CsZnSbCl6 (P312)

This crystal was derived from CsCaSbCl6 (P312) by replacing Ca by Zn.

We optimised the atoms and lattice with plane-wave r2SCAN in our DFT code, keeping the symmetry. We then ran the hybrid HSE06 (our DFT code) on the result. For comparison we relaxed it with PBEsol (our DFT code) and the machine-learned potential PET-OMat-S.

Computing times, on virtual CPUs of a shared AMD EPYC server
Method | k-points | One run
r2SCAN (our DFT code) | 4×4×4 | 44 s on 1 CPU
PBEsol (our DFT code) | 4×4×4 | 31 s on 1 CPU
v2-sregTM (VASP) | 4×4×4 | not given
DD-RSH-CAM (VASP) | 3×3×2 | not given
HSE06 (our DFT code) | 3×3×2 | 71 s on 1 CPU
HSE06+BSE (VASP) | 4×4×3 | not given
PET-OMat-S | n/a | under 1 s on 1 CPU
One run is the wall time to compute the 9-atom cell from scratch, at fixed geometry with those k-points, plus any analysis of its bands, orbitals and charges, which differs between methods. One run of DD-RSH-CAM (VASP) leaves out the run for its permittivity. The time of a method with +BSE in its name includes its semilocal bands and screening, but not the run whose gap it borrows.

Spin-orbit coupling is left out of the properties listed below, though the crystal holds Sb.

Property | r2SCAN | HSE06 | PBEsol | PET-OMat-S
Band gap (eV) | 3.69 | 4.23 | 3.31 | n/a
Formation energy (eV/atom) | −1.413 | n/a | −1.272 | −1.404
Volume per atom (Å³) | 33.72 | n/a | 32.71 | 34.69
Bulk modulus (GPa) | n/a | n/a | 16 | 14
Harmonic-mean electron mass (m_e) | 1.358 | n/a | 1.189 | n/a
Long-wavelength refractive index | 1.72 | n/a | 1.79 | n/a
Shear modulus (GPa) | n/a | n/a | 5 | 5
Debye temperature from elasticity (K) | n/a | n/a | 139 | 138

In r2SCAN the gap is indirect; the valence edge is mainly Cl p and Sb s; the conduction edge is mainly Sb p and Cl p. The hybrid DD-RSH-CAM in the program VASP disagrees on the band gap, giving 5.67 eV. Excitons were added by the Bethe-Salpeter equation (HSE06+BSE, in VASP), on PBEsol bands moved rigidly to the gap of HSE06. In tests, such excitons' binding energies lay up to 35% above those of published calculations. The ions are held still. In a polar crystal their screening weakens the real binding, at times severalfold if it is well under 1 eV. The equation's k-mesh and limited bands can put its refractive index 5% off, or 10% near the absorption edge. HSE06's gap is often 1 to 3 eV too narrow in a wide-gap crystal, and about 1 eV in a thin film, which puts the excitons too low by as much, and an index up to 15% too high. In HSE06+BSE, the lowest direct exciton's binding energy is 0.97 eV, the lowest bright exciton's energy is 3.35 eV and the mean refractive index at 589 nm is 2.07. The binding energy counts from the smallest direct gap, and that exciton is bright.

At 0 K, r2SCAN finds a vibration that is very soft or unstable.

The crystal is trigonal (P312). Its primitive cell in extended XYZ format, in Å:
9
Lattice="6.6877 0 0 -3.3439 5.7917 0 0 0 7.8343" pbc="T T T"
Cl -0.873 5.664 5.373
Cl -1.125 2.203 5.373
Cl 1.998 3.716 5.373
Cl -1.998 3.716 2.461
Cl 0.873 5.664 2.461
Cl 1.125 2.203 2.461
Zn 0 3.861 3.917
Sb 3.344 1.931 3.917
Cs 0 0 0

Cs has 6 Cl at 3.49 Å; Zn has 6 Cl at 2.48 Å; Sb has 6 Cl at 2.67 Å.